Relaxed structures: In2GaAlO6

In In2GaAlO6, every In atom was replaced by Sc, Gd or Lu. Each began in the structure of In2GaAlO6, and the atoms and the lattice relaxed within its symmetry.

In2GaAlO6 (Cm), relaxed in PBEsol (VASP):
{"group": "Cm", "cell": {"a": 12.08, "b": 3.169, "c": 5.977, "beta": 96.86}, "sites": [["Al", "2a", 0.1525, 0.5, 0.3381], ["Ga", "2a", 0.1097, 0, 0.8266], ["In", "2a", 0.3551, 0, 0.6198], ["In", "2a", 0.4282, 0.5, 0.1423], ["O", "2a", 0.0194, 0.5, 0.8175], ["O", "2a", 0.1426, 0, 0.1372], ["O", "2a", 0.1644, 0, 0.5539], ["O", "2a", 0.3084, 0.5, 0.3789], ["O", "2a", 0.3228, 0.5, 0.8516], ["O", "2a", 0.497, 0, 0.3342]]}

Sc2GaAlO6 (Cm), relaxed in PBEsol (VASP):
{"group": "Cm", "cell": {"a": 11.698, "b": 3.115, "c": 5.818, "beta": 94.66}, "sites": [["Al", "2a", 0.3485, 0, 0.6566], ["Ga", "2a", 0.3865, 0.5, 0.1676], ["O", "2a", 0.0103, 0.5, 0.6581], ["O", "2a", 0.1739, 0, 0.1607], ["O", "2a", 0.1902, 0, 0.6361], ["O", "2a", 0.3313, 0.5, 0.4449], ["O", "2a", 0.3645, 0.5, 0.8555], ["O", "2a", 0.485, 0, 0.1639], ["Sc", "2a", 0.068, 0, 0.8649], ["Sc", "2a", 0.1418, 0.5, 0.3917]]}

Lu2GaAlO6 (C2/m), unstable to distortion according to a learned potential, relaxed in PBEsol (VASP):
{"group": "C2/m", "cell": {"a": 11.362, "b": 3.155, "c": 6.032, "beta": 93.03}, "sites": [["Al", "2b", 0, 0.5, 0], ["Ga", "2c", 0, 0, 0.5], ["Lu", "4i", 0.2128, 0, 0.2424], ["O", "4i", 0.0093, 0, 0.2004], ["O", "4i", 0.1409, 0.5, 0.4926], ["O", "4i", 0.1605, 0.5, 0.0162]]}

Sc2GaAlO6 (Cm), held on the lattice of In2GaAlO6, relaxed in PBEsol (VASP):
{"group": "Cm", "cell": {"a": 12.172, "b": 3.172, "c": 5.98, "beta": 97.49}, "sites": [["Al", "2a", 0.3475, 0, 0.6611], ["Ga", "2a", 0.3966, 0.5, 0.1775], ["O", "2a", 0.0062, 0.5, 0.6727], ["O", "2a", 0.1618, 0, 0.1524], ["O", "2a", 0.1904, 0, 0.6233], ["O", "2a", 0.3299, 0.5, 0.439], ["O", "2a", 0.3659, 0.5, 0.8618], ["O", "2a", 0.4822, 0, 0.1947], ["Sc", "2a", 0.0723, 0, 0.8429], ["Sc", "2a", 0.1472, 0.5, 0.3745]]}
